Computed properties of In2Bi2SSeTe4 (Cm)

This crystal was built from Sb4SSeTe4 (Cm; itself made from Sb2SeTe2 by substitution) by replacing Sb by Bi, then replacing Bi by In, then replacing 50% of the In by Bi in an ordered pattern.

We optimised the atoms and lattice with plane-wave r2SCAN+D3(BJ) in our DFT code, keeping the symmetry. We then ran the hybrid HSE06+D3(BJ) (VASP) on the result.

Computing times, on virtual CPUs of a shared AMD EPYC server
Method | k-points | One run
r2SCAN+D3(BJ) (our DFT code) | 7×4×7 | 4 min on 2 CPUs
r2SCAN+D3(BJ) (VASP) | 7×4×7 | not given
r2SCAN (VASP) | 7×4×7 | not given
OFR2 (VASP) | 7×4×7 | not given
M06-SX (VASP) | 4×2×4 | not given
HSE06+D3(BJ) (VASP) | 4×2×4 | not given
One run is the wall time to compute the 10-atom cell from scratch, at fixed geometry with those k-points, plus any analysis of its bands, orbitals and charges, which differs between methods.

Spin-orbit coupling is left out of the properties listed below, though the crystal holds Bi and Te. The formation energy's elemental references include the S8 molecule.

Property | Method and value
Band gap (eV) | r2SCAN+D3(BJ) gives 0.42, HSE06+D3(BJ) gives 0.61
Formation energy (eV/atom) | r2SCAN+D3(BJ) gives −0.373
Volume per atom (Å³) | r2SCAN+D3(BJ) gives 30.97
Harmonic-mean electron mass (m_e) | r2SCAN+D3(BJ) gives 0.202

In r2SCAN+D3(BJ) the gap is indirect; the valence edge is mainly Te p; the conduction edge is mainly Te p and In s. Local-orbital LDA in the program CP2K disagrees on the band gap, giving 0.00 eV. rVV10 in our DFT code disagrees on the band gap, giving 0.09 eV.

Its r2SCAN+D3(BJ) energy of mixing from In4SSeTe4 and Bi4SSeTe4 in the Cm structure is +13 meV/atom.

The crystal is monoclinic (Cm). Its primitive cell in JSON:
{"lattice_angstrom": [[0.0, 4.1997, 0.0], [-0.8217, 0.0, 7.3278], [10.0586, -2.0998, 0.035]], "species": ["S", "Se", "Bi", "Bi", "In", "In", "Te", "Te", "Te", "Te"], "fractional": [[0.8255, 0.6032, 0.651], [0.3309, 0.1299, 0.6618], [0.5984, 0.1961, 0.1968], [0.3926, 0.7871, 0.7853], [0.8906, 0.323, 0.7812], [0.1059, 0.7206, 0.2117], [0.1797, 0.4079, 0.3594], [0.4894, 0.4781, 0.9789], [0.6864, 0.8941, 0.3729], [0.0005, 0.96, 0.001]]}